Relaxed structures: NiSn3

Films of NiSn3 with (0001) faces were cut to different thicknesses. Each has the bulk's composition, and bare surfaces. The in-plane lattice was held at the bulk's, and all atoms relaxed.

The (0001) surface of NiSn3 (P63/m), 4.0 Å film, relaxed in r2SCAN:
8
Lattice="7.108 0 0 -3.554 6.1557 0 0 0 14.9803" pbc="T T F"
Sn 4.75 0 6.5
Sn 1.179 2.042 6.5
Sn -2.375 4.114 6.5
Ni 3.554 2.052 7.49
Ni 0 4.104 7.49
Sn 2.358 0 8.481
Sn -1.179 2.042 8.481
Sn 2.375 4.114 8.481

The (0001) surface of NiSn3 (P63/m), 4.0 Å film, relaxed in PBEsol:
8
Lattice="7.0528 0 0 -3.5264 6.1079 0 0 0 14.9803" pbc="T T F"
Sn 4.736 0 6.486
Sn 1.158 2.006 6.486
Sn -2.368 4.101 6.486
Ni 3.526 2.036 7.49
Ni 0 4.072 7.49
Sn 2.317 0 8.494
Sn -1.158 2.006 8.494
Sn 2.368 4.101 8.494

The (0001) surface of NiSn3 (P63/m), 5.9 Å film, relaxed in r2SCAN:
12
Lattice="7.108 0 0 -3.554 6.1557 0 0 0 16.9607" pbc="T T F"
Sn 1.136 2.662 6.435
Sn -1.817 3.841 6.435
Sn 0.681 5.809 6.435
Ni 3.554 2.052 7.216
Sn 2.057 0.169 8.48
Sn 5.933 1.697 8.48
Ni 0 4.104 8.48
Sn 2.672 4.29 8.48
Ni 3.554 2.052 9.744
Sn 1.136 2.662 10.526
Sn -1.817 3.841 10.526
Sn 0.681 5.809 10.526

The (0001) surface of NiSn3 (P63/m), 5.9 Å film, relaxed in PBEsol:
12
Lattice="7.0528 0 0 -3.5264 6.1079 0 0 0 16.9607" pbc="T T F"
Sn 1.132 2.637 6.448
Sn -1.809 3.809 6.448
Sn 0.677 5.77 6.448
Ni 3.526 2.036 7.226
Sn 2.004 0.174 8.48
Sn 5.9 1.648 8.48
Ni 0 4.072 8.48
Sn 2.675 4.286 8.48
Ni 3.526 2.036 9.735
Sn 1.132 2.637 10.512
Sn -1.809 3.809 10.512
Sn 0.677 5.77 10.512
